Relaxed structures: Pb2Hg3SeTe4

Shear strain was applied to Pb2Hg3SeTe4 between [001] and [100]. The strain is the decrease of the right angle between them, in hundredths of a radian. Indices refer to the conventional cell of the ordered crystal (Imm2). Only the atoms relaxed in the strained cells.

Pb2Hg3SeTe4 (Imm2), relaxed in PBEsol (VASP):
{"group": "Imm2", "cell": {"a": 4.585, "b": 27.366, "c": 5.56}, "sites": [["Hg", "2a", 0, 0, 0.0206], ["Hg", "4d", 0, 0.4132, 0.9853], ["Pb", "4d", 0, 0.1957, 0.9314], ["Se", "2b", 0, 0.5, 0.7627], ["Te", "4d", 0, 0.0886, 0.7739], ["Te", "4d", 0, 0.3157, 0.7927]]}

Pb2Hg3SeTe4 (Imm2), +1.2% shear strain between [001] and [100], relaxed in PBEsol (VASP):
{"group": "Cm", "cell": {"a": 7.168, "b": 27.356, "c": 4.584, "beta": 129.06}, "sites": [["Hg", "2a", 0.0205, 0, 0.0258], ["Hg", "4b", 0.4854, 0.0868, 0.983], ["Pb", "4b", 0.4317, 0.3043, 0.937], ["Se", "2a", 0.2625, 0, 0.7628], ["Te", "4b", 0.2738, 0.4114, 0.7679], ["Te", "4b", 0.2926, 0.1843, 0.7928]]}

Pb2Hg3SeTe4 (Imm2), +2.4% shear strain between [001] and [100], relaxed in PBEsol (VASP):
{"group": "Cm", "cell": {"a": 7.126, "b": 27.356, "c": 4.584, "beta": 128.65}, "sites": [["Hg", "2a", 0.4798, 0.5, 0.9653], ["Hg", "4b", 0.0148, 0.4132, 0.0224], ["Pb", "4b", 0.0686, 0.1957, 0.057], ["Se", "2a", 0.2375, 0.5, 0.2342], ["Te", "4b", 0.2072, 0.3157, 0.2061], ["Te", "4b", 0.2258, 0.0885, 0.2397]]}

Pb2Hg3SeTe4 (Imm2), +3.6% shear strain between [001] and [100], relaxed in PBEsol (VASP):
{"group": "Cm", "cell": {"a": 7.083, "b": 27.356, "c": 4.585, "beta": 128.24}, "sites": [["Hg", "2a", 0.4816, 0.5, 0.9545], ["Hg", "4b", 0.0152, 0.4133, 0.0294], ["Pb", "4b", 0.068, 0.1955, 0.0509], ["Se", "2a", 0.2384, 0.5, 0.2293], ["Te", "4b", 0.2064, 0.3157, 0.2047], ["Te", "4b", 0.2254, 0.0885, 0.2481]]}
